Relaxed structures: ScIn2AlO6

In ScIn2AlO6, every In atom was replaced by Ga, Y, La or Bi. Each began in the structure of ScIn2AlO6, and the atoms and the lattice relaxed within its symmetry.

ScGa2AlO6 (R3), held on the lattice of ScIn2AlO6, relaxed in PBE:
{"group": "R3", "cell": {"a": 5.342, "c": 14.183}, "sites": [["Al", "3a", 0, 0, 0.6577], ["Ga", "3a", 0, 0, 0.055], ["Ga", "3a", 0, 0, 0.3437], ["O", "9b", 0.0117, 0.3419, 0.6102], ["O", "9b", 0.033, 0.6723, 0.4192], ["Sc", "3a", 0, 0, 0.8554]]}
